Relaxed structures: Ag2BiO3

One point defect at a time was put into Ag2BiO3: Ag vacancy (site 1 of 4); Bi vacancy (site 2 of 2); O interstitial. The perfect cell has 24 atoms. Its lattice was held, and the atoms relaxed.

A neutral Ag vacancy (site 1 of 4) in Ag2BiO3 (Pc), 24-atom cell, relaxed in PBEsol:
23
Lattice="6.0404 0 -0.0892 0 6.2456 0 0.1535 0 9.5402" pbc="T T T"
O 4.966 0.409 0.477
O 1.138 2.733 0.498
Bi 3.059 1.579 1.006
Ag 5.925 3.247 2.15
Ag 0.264 6.237 2.293
O 3.753 3.255 2.372
O 2.447 6.127 2.405
Bi 3.144 4.69 3.81
O 5.072 5.705 3.939
O 1.226 3.535 4.092
Ag 1.591 1.568 4.73
O 1.971 5.846 5.347
O 4.144 3.683 5.442
Bi 6.089 4.68 5.556
O 0.729 3.132 7.008
O 5.504 6.142 7.021
Ag 2.914 3.132 7.174
Ag 3.319 6.124 7.193
Bi 6.173 1.547 8.376
O 2.033 0.42 8.907
O 4.296 2.709 8.865
Ag 4.704 4.684 9.436
Ag 1.669 4.698 9.477

A neutral Bi vacancy (site 2 of 2) in Ag2BiO3 (Pc), 24-atom cell, spin-polarized, relaxed in PBEsol:
23
Lattice="6.0404 0 -0.0892 0 6.2456 0 0.1535 0 9.5402" pbc="T T T"
Ag 1.496 4.648 0.071
O 4.925 0.332 0.514
O 1.14 2.634 0.489
Bi 3.119 1.688 0.778
O 4.028 3.615 1.486
Ag 0.36 0.326 2.386
O 2.566 0.967 2.648
Ag 5.634 3.624 2.745
O 5.15 5.512 4.07
Ag 4.148 1.266 4.186
O 1.18 3.611 4.155
Ag 1.315 1.636 4.781
O 4.939 2.653 5.684
Bi 6.128 4.521 5.705
O 1.283 0.052 6.132
Ag 3.104 2.969 6.533
Ag 3.208 5.947 6.738
O 1.239 3.42 7.276
O 5.083 5.481 7.463
Bi 0.305 1.473 8.329
O 4.237 2.722 8.56
O 2.185 0.322 9.016
Ag 4.661 4.599 9.3

A neutral O interstitial in Ag2BiO3 (Pc), 24-atom cell, relaxed in PBEsol:
25
Lattice="6.0404 0 -0.0892 0 6.2456 0 0.1535 0 9.5402" pbc="T T T"
Ag 1.489 4.606 0.026
O 4.894 0.359 0.316
O 1.061 2.636 0.457
Bi 3.15 1.665 1.217
O 3.298 3.928 1.8
Ag 0.191 0.013 2.12
Ag 5.921 3.483 2.14
O 4.746 1.731 2.778
O 2.211 0.29 2.879
Bi 3.031 4.682 3.765
O 1.193 3.499 4.109
O 5.022 5.61 4.111
Ag 4.755 1.301 4.747
Ag 1.681 1.459 4.79
O 4.232 3.26 5.182
O 2.085 5.678 5.499
Bi 0.117 4.494 5.837
O 5.2 0.459 6.678
O 1.057 2.535 6.746
Ag 3.107 3.097 7.205
Ag 3.263 6.029 7.374
Bi 0.175 1.496 8.439
O 4.447 2.698 8.849
O 1.913 0.306 8.969
Ag 4.754 4.649 9.373
